Crystal record: RuPdSi (P4/nmm)

This crystal was modelled from CoPdSi (P4/nmm) by replacing Co by Ru.

r2SCAN: meta-GGA DFT (VASP), gave the structure
HSE06: hybrid DFT (VASP), at the r2SCAN geometry
PBEsol: plane-wave DFT (VASP), relaxed for itself
RPA@r2SCAN: random-phase approximation (VASP), at the r2SCAN geometry

Computing times, on virtual CPUs of a shared Intel Xeon server
Method | k-points | One run
r2SCAN (VASP) | 10×10×6 | 5.3 min on 1 CPU
PBEsol (VASP) | 10×10×6 | 65 s on 1 CPU
TPSS (VASP) | 10×10×6 | 3.4 min on 2 CPUs
MS-PBEl (VASP) | 10×10×6 | 2.9 min on 2 CPUs
HSE06 (VASP) | 8×8×6 | 13 min on 16 CPUs
RPA@r2SCAN (VASP) | n/a | 1.8 h on 16 CPUs
One run is the wall time to compute the 6-atom cell from scratch, at fixed geometry with those k-points, plus any analysis of its bands, orbitals and charges, which differs between methods. HSE06 (VASP) takes its exact exchange from every second k-point along each axis. The RPA's time for a cell covers about twenty starts of its program, on the primitive cell and several k-meshes, which count as one run.

The RPA's numerical error is about 5 meV per atom in a crystal with a clear gap and 15 in one without, or at times three times that, so it doesn't resolve smaller differences. Optical values are for the mean permittivity over polarisations, from direct transitions, broadened by 0.1 eV or more, and lack excitons, local fields and phonons. They have a k-mesh of their own (20×20×12), which can leave them a few per cent off. Free electrons have Gaussian fillings of 0.2 eV here, and an assumed damping of 0.1 eV. In tests on known metals, the reflectance of orange or red light was typically 5 points off, but up to 30 in coloured ones such as copper and gold. In tests on known crystals, the index and extinction at 193 nm were typically 0.1 off, and at times 0.6. HSE06 tends to make a metal's bands too wide and its moments too large, so a GGA is often nearer to measurement. The density of states is a broadened average over interpolated bands, and can be 20% or more from the value at the Fermi level itself.

Property | Method and value
Formation energy (eV/atom) | r2SCAN gives −0.327, PBEsol gives −0.341, RPA@r2SCAN gives −0.262
Volume per atom (Å³) | r2SCAN gives 14.81, PBEsol gives 14.34
Reflectance at 589 nm (%) | r2SCAN gives 43.3, PBEsol gives 43.3
Refractive index at 589 nm | r2SCAN gives 3.04, PBEsol gives 2.90
Extinction coefficient at 193 nm | r2SCAN gives 1.89, PBEsol gives 1.85
Density of states at E_F (states/eV per atom) | r2SCAN gives 0.92, HSE06 gives 0.53, PBEsol gives 1.10

It has no band gap in r2SCAN, and the states at the Fermi level are mainly Ru d and Pd d. It has none in HSE06 either. The machine-learned potential SevenNet-0 disagrees on the formation energy, giving −0.491 eV/atom.

At 0 K, PBEsol finds almost no stiffness against one strain.

The crystal is tetragonal (P4/nmm). Its primitive cell in fractional coordinates:
a, b, c = 3.907, 3.907, 5.819 Å; α, β, γ = 90°, 90°, 90°
Si 0.5 0 0.7691
Si 0 0.5 0.2309
Ru 0 0 0
Ru 0.5 0.5 0
Pd 0.5 0 0.3714
Pd 0 0.5 0.6286